Relaxed structures: InAlSe2

Films of InAlSe2 with (100) faces were cut to different thicknesses. Each has the bulk's composition, and bare surfaces. Indices refer to the conventional cell of the ordered crystal (P-1). The in-plane lattice was held at the bulk's, and all atoms relaxed.

The (100) surface of InAlSe2 (P-1), 4.9 Å film, relaxed in PBEsol:
8
Lattice="6.2916 0 0 -1.6882 6.6447 0 0 0 16.2103" pbc="T T F"
Se 2.881 0.887 6.81
Se -0.212 3.605 6.93
In 3.568 5.449 7.016
Al 1.337 2.188 8.127
Al 4.474 2.191 8.083
In 0.555 5.575 9.194
Se 6.023 0.774 9.281
Se 2.93 3.492 9.4

The (100) surface of InAlSe2 (P-1), 9.9 Å film, relaxed in PBEsol:
16
Lattice="6.2916 0 0 -1.6882 6.6447 0 0 0 21.1574" pbc="T T F"
Se 2.952 1.319 6.318
In 2.75 4.25 7.002
Al 4.969 1.712 7.267
Se -0.334 3.832 7.361
Se 5.986 0.438 8.943
In 1.029 6.489 8.931
Al 0.414 2.71 9.385
Se 2.794 2.872 9.726
Se -0.369 3.696 11.431
Al 2.011 3.858 11.772
In 1.396 0.079 12.226
Se 2.731 6.13 12.214
Se 2.759 2.736 13.797
Al 3.747 4.856 13.891
In -0.325 2.319 14.155
Se -0.527 5.25 14.839
